Crystal record: Mg16GdGa12 (I-43m)

The starting structure is that of Mg16TbAl12 (I-43m), with Tb replaced by Gd, and Al replaced by Ga.

Method
VASP relaxed the atoms and the lattice in PBE+U, with PBE PAW potentials (Mg, Ga_d, Gd), a 520 eV cutoff, Gaussian smearing of 0.1 eV, U = 6 eV on Gd f and 4×4×4 k-points along the computed cell's own vectors. The spins are collinear and spin–orbit coupling is left out, so no moment has an orbital part. An atom's moment is the part within a sphere round it, so the atoms' moments needn't add up to the cell's.

Computing times, on virtual CPUs of a shared server
Method | k-points | Work | Runs | Total CPU time
PBE+U (VASP) | 4×4×4 | 1 cell of 29 atoms, relaxed | 2 | 96 min
A total includes any relaxation, mostly from another method's geometry, and further runs for band edges, spin states, other properties or references, whose cells and meshes can differ.

The PBE+U formation energy is against the pure elements, each relaxed by the same method, and has no fitted corrections. In a test on known compounds, such values lay typically 0.05 eV per atom from measured enthalpies, and over 0.18 in one case of ten. It doesn't show whether the crystal is stable against other compounds.

Structure
The crystal is cubic (I-43m). Its 29-atom cell in POSCAR format:
Mg16GdGa12
1.0
-5.261 5.261 5.261
5.261 -5.261 5.261
5.261 5.261 -5.261
Mg Ga Gd
16 12 1
Direct
0.289 0.6091 0.6091
0.6404 0 0
0.3596 0.3596 0.3596
0.711 0.3201 0.3201
0 0.6799 0.3909
0.6091 0.6091 0.289
0.3909 0 0.6799
0 0 0.6404
0.6799 0.3909 0
0.3201 0.711 0.3201
0.6799 0 0.3909
0.3201 0.3201 0.711
0 0.6404 0
0.6091 0.289 0.6091
0.3909 0.6799 0
0 0.3909 0.6799
0.8193 0.6292 0.6292
0.1807 0.8099 0.8099
0 0.3708 0.1901
0.3708 0.1901 0
0.6292 0.8193 0.6292
0.1901 0.3708 0
0.8099 0.1807 0.8099
0.8099 0.8099 0.1807
0.1901 0 0.3708
0.6292 0.6292 0.8193
0.3708 0 0.1901
0 0.1901 0.3708
0 0 0

Spin moments in μB, in the same order of atoms:
PBE+U: 0.00 0.00 0.00 0.00 0.00 0.00 0.00 0.00 0.00 0.00 0.00 0.00 0.00 0.00 0.00 0.00 0.00 0.00 0.00 0.00 0.00 0.00 0.00 0.00 0.00 0.00 0.00 0.00 6.96

Results
Net spin moment of the 29-atom cell: PBE+U gives 7.20 μB
Formation energy: PBE+U gives −0.165 eV/atom
Volume: PBE+U gives 20.08 Å³ per atom

In PBE+U the state given has parallel spins, and no gap or one of under 0.1 eV. Its spins started with sizes of 7 μB on Gd. The crystal was relaxed from a start with parallel spins. No other order was tried, so the true one is left open. The relaxation kept the symmetry of the atoms and their starting spins. Any distortions of under 0.02 Å were then averaged out.